BaSm2FeS5 (I4/mcm)

The starting structure is Materials Project mp-16534.

Method
VASP relaxed the atoms and the lattice in PBE, with PBE PAW potentials (S, Fe_pv, Ba_sv_GW, Sm_3), a 520 eV cutoff, Gaussian smearing of 0.05 eV and 4×4×4 k-points along the computed cell's own vectors. The spins are collinear and spin–orbit coupling is left out, so no moment has an orbital part. An atom's moment is the part within a sphere round it, so the atoms' moments needn't add up to the cell's. In a test, such moments on V to Ni lay typically 0.2 to 0.4 μB from measured ordered moments. In a test, a search of spin orders like the one below ended with antiparallel spins for three in four known antiferromagnets, and with parallel ones for seven in eight ferromagnets.

Computing times, on virtual CPUs of a shared server
Method | k-points | Work | Runs | Total CPU time
PBE (VASP) | 4×4×4 | 1 cell of 18 atoms, relaxed | 3 | 98 min
A total includes any relaxation, mostly from another method's geometry, and further runs for band edges, spin states, other properties or references, whose cells and meshes can differ.

The 4f electrons of Sm are frozen in the core, as in Sm³⁺, so no computed moment includes theirs. By Hund's rules the free ion has 0.71 μB, from spin and orbit together, and a crystal's field can lower that. The PBE formation energy is against the pure elements, each relaxed by the same method. It includes the fitted corrections of Wang et al. (2021) that the Materials Project uses: −0.503 eV for each S. In a test on known compounds, such values lay typically 0.05 eV per atom from measured enthalpies, and over 0.18 in one case of ten. It doesn't show whether the crystal is stable against other compounds.

Structure
The crystal is tetragonal (I4/mcm). Its 18-atom cell in extended XYZ format, in Å:
18
Lattice="-3.9037 3.9037 6.7258 3.9037 -3.9037 6.7258 3.9037 3.9037 -6.7258" pbc="T T T"
S 2.749 -1.155 8.531
S 2.749 -1.155 4.921
S 1.155 5.059 -1.805
S 2.749 1.155 -1.805
S 1.155 2.749 4.921
S 1.155 2.749 8.531
S 2.749 1.155 1.805
S 1.155 5.059 1.805
S 0 0 6.726
S 0 0 0
Fe 0 3.904 3.363
Fe 3.904 0 3.363
Ba 0 0 3.363
Ba 0 0 10.089
Sm 1.263 2.641 0
Sm 5.167 1.263 0
Sm -1.263 2.641 6.726
Sm 2.641 1.263 6.726

Spin moments in μB, without the 4f electrons of Sm, in the same order of atoms:
PBE: 0.09 0.09 0.09 0.09 0.09 0.09 0.09 0.09 0.05 0.05 3.14 3.14 0.00 0.00 0.02 0.02 0.02 0.02

Results
Property | Method and value
Net spin moment of the 18-atom cell, without the 4f electrons of Sm | PBE gives 8.00 μB
Formation energy | PBE gives −1.972 eV/atom
Volume | PBE gives 22.78 Å³ per atom

In PBE the state given has parallel spins, and no gap or one of under 0.1 eV. Its spins started with sizes of 5 μB on Fe. The crystal was first relaxed from a start with parallel spins, and one other pattern of signs was then tried at that geometry. The first state is the one given. The other had antiparallel spins that cancel, and lay 122 meV per atom of Fe above it. An order that wasn't tried may lie lower. The relaxation kept the symmetry of the atoms and their starting spins. Any distortions of under 0.02 Å were then averaged out.